Monoclinic Zn4CdS4Se from first principles

This crystal was modelled from Cd5S4Se (Imm2; itself made from CdS by substitution) by replacing 80% of the Cd by Zn in an ordered pattern.

Method
The geometry is from r2SCAN (VASP, 450 eV cutoff) under symmetry constraints. Single-point runs followed with the hybrid HSE06@PBE (GPAW). Values from PBEsol (VASP) follow a separate relaxation.

Computing times, on virtual CPUs of a shared server
Method | k-points | One run
r2SCAN (VASP) | 6×6×6 | not given
r2SCAN (GPAW) | 6×6×6 | 13 min on 8 CPUs
PBEsol (VASP) | 6×6×6 | not given
mBJ (VASP) | 6×6×6 | not given
HSE06@PBE (GPAW) | 3×3×3 | 9.1 min on 2 CPUs
One run is the wall time to compute the 10-atom cell from scratch, at fixed geometry with those k-points, plus any analysis of its bands, orbitals and charges, which differs between methods.

The formation energy's elemental references include the S8 molecule.

Properties
Property | r2SCAN | HSE06@PBE | PBEsol
Band gap (eV) | 2.11 | 2.64 | 1.52
Formation energy (eV/atom) | −0.909 | n/a | −0.737
Volume per atom (Å³) | 21.24 | n/a | 20.87
Harmonic-mean electron mass (m_e) | 0.172 | n/a | 0.140
Harmonic-mean hole mass (m_e) | 0.39 | n/a | 0.33

In r2SCAN the gap is direct; the valence edge is mainly S p and Se p; the conduction edge is mainly Zn s and S s.

Stability
At 0 K, the machine-learned potential PET-MAD-S 1.6 finds no imaginary vibration in a supercell of 80 atoms. Its r2SCAN energy of mixing from Cd5S4Se and Zn5S4Se in the Imm2 structure is +9 meV/atom.

Structure
data_Zn4CdS4Se
_symmetry_space_group_name_H-M 'Cm'
_symmetry_Int_Tables_number 8
_cell_length_a 20.357
_cell_length_b 3.905
_cell_length_c 5.551
_cell_angle_alpha 90
_cell_angle_beta 105.69
_cell_angle_gamma 90
loop_
_atom_site_label
_atom_site_fract_x
_atom_site_fract_y
_atom_site_fract_z
S1 0.0943 0 0.8328
S2 0.898 0 0.6398
S3 0.3061 0 0.0471
S4 0.7021 0 0.4921
Se1 0.4999 0 0.2427
Zn1 0.6003 0 0.6055
Zn2 0.9966 0 0.9762
Zn3 0.3988 0 0.4024
Zn4 0.8044 0 0.8098
Cd1 0.1995 0 0.2017